Relaxed structures: BaMg2AgGa

Films of BaMg2AgGa with (100) faces were cut to different thicknesses. Each has the bulk's composition, and bare surfaces. The in-plane lattice was held at the bulk's, and all atoms relaxed.

BaMg2AgGa (I4mm), relaxed in PBEsol:
{"group": "I4mm", "cell": {"a": 4.659, "c": 11.722}, "sites": [["Ag", "2a", 0, 0, 0.617], ["Ba", "2a", 0, 0, 0.9999], ["Ga", "2a", 0, 0, 0.3918], ["Mg", "4b", 0, 0.5, 0.2574]]}

The (100) surface of BaMg2AgGa (I4mm), 4.7 Å film, relaxed in PBEsol:
10
Lattice="4.6587 0 0 0 11.722 0 0 0 15.3295" pbc="T T F"
Ba 2.329 5.753 6.26
Mg 0 9.107 6.485
Mg 0 2.497 6.688
Ag 2.329 10.444 6.905
Ga 2.329 1.228 7.086
Ga 0 7.089 8.244
Ag 0 4.583 8.424
Mg 2.329 8.358 8.641
Mg 2.329 3.246 8.845
Ba 0 11.614 9.07

The (100) surface of BaMg2AgGa (I4mm), 4.7 Å film, relaxed in r2SCAN:
10
Lattice="4.7572 0 0 0 11.6069 0 0 0 15.3295" pbc="T T F"
Ba 2.379 5.385 6.201
Mg 0 9.126 6.173
Ag 2.379 10.498 6.652
Mg 0 2.436 7.158
Ga 2.379 1.3 7.445
Ga 0 7.104 7.884
Mg 2.379 8.239 8.171
Ag 0 4.694 8.677
Ba 0 11.188 9.129
Mg 2.379 3.323 9.157

The (100) surface of BaMg2AgGa (I4mm), 7.0 Å film, relaxed in PBEsol:
15
Lattice="4.6587 0 0 0 11.722 0 0 0 17.6591" pbc="T T F"
Ba 2.329 5.929 6.557
Mg 0 8.823 6.59
Ag 2.329 10.33 6.582
Ga 2.329 1.196 6.774
Mg 0 2.721 6.755
Mg 2.329 3.028 8.83
Ag 0 4.574 8.83
Ga 0 7.131 8.83
Mg 2.329 8.664 8.83
Ba 0 11.554 8.83
Ga 2.329 1.196 10.885
Mg 0 2.721 10.904
Ba 2.329 5.929 11.102
Mg 0 8.823 11.069
Ag 2.329 10.33 11.077

The (100) surface of BaMg2AgGa (I4mm), 7.0 Å film, relaxed in r2SCAN:
15
Lattice="4.7572 0 0 0 11.6069 0 0 0 17.6591" pbc="T T F"
Ba 2.379 5.87 6.477
Ag 2.379 10.218 6.534
Mg 0 8.714 6.559
Ga 2.379 1.237 6.797
Mg 0 2.648 6.797
Mg 2.379 3.031 8.83
Ag 0 4.548 8.83
Ga 0 7.113 8.83
Mg 2.379 8.568 8.83
Ba 0 11.401 8.83
Ga 2.379 1.237 10.862
Mg 0 2.648 10.862
Mg 0 8.714 11.1
Ag 2.379 10.218 11.125
Ba 2.379 5.87 11.182

The (100) surface of BaMg2AgGa (I4mm), 9.3 Å film, relaxed in PBEsol:
20
Lattice="4.6587 0 0 0 11.722 0 0 0 19.9886" pbc="T T F"
Ba 2.329 5.766 6.536
Mg 0 2.743 6.593
Ga 2.329 1.344 6.699
Mg 0 8.932 6.653
Ag 2.329 10.486 6.684
Ga 0 7.025 8.621
Ag 0 4.402 8.817
Mg 2.329 8.653 8.789
Ba 0 0.001 8.976
Mg 2.329 2.845 9.043
Mg 0 8.706 10.945
Ba 2.329 5.862 11.013
Mg 0 2.792 11.199
Ag 2.329 10.263 11.171
Ga 2.329 1.164 11.368
Mg 2.329 3.071 13.336
Ag 0 4.625 13.305
Ga 0 7.205 13.289
Mg 2.329 8.604 13.395
Ba 0 11.627 13.453

The (100) surface of BaMg2AgGa (I4mm), 9.3 Å film, relaxed in r2SCAN:
20
Lattice="4.7572 0 0 0 11.6069 0 0 0 19.9886" pbc="T T F"
Mg 0 2.606 6.428
Ba 2.379 5.511 6.404
Mg 0 8.945 6.617
Ag 2.379 10.575 6.675
Ga 2.379 1.601 6.758
Ga 0 6.898 8.405
Mg 2.379 8.545 8.605
Ag 0 4.216 8.818
Ba 0 0.057 9.044
Mg 2.379 2.732 9.246
Mg 0 8.536 10.743
Ba 2.379 5.86 10.944
Ag 2.379 10.02 11.171
Mg 0 2.741 11.383
Ga 2.379 1.095 11.583
Ga 0 7.405 13.23
Ag 0 4.771 13.314
Mg 2.379 3.142 13.371
Mg 2.379 8.409 13.56
Ba 0 11.314 13.584
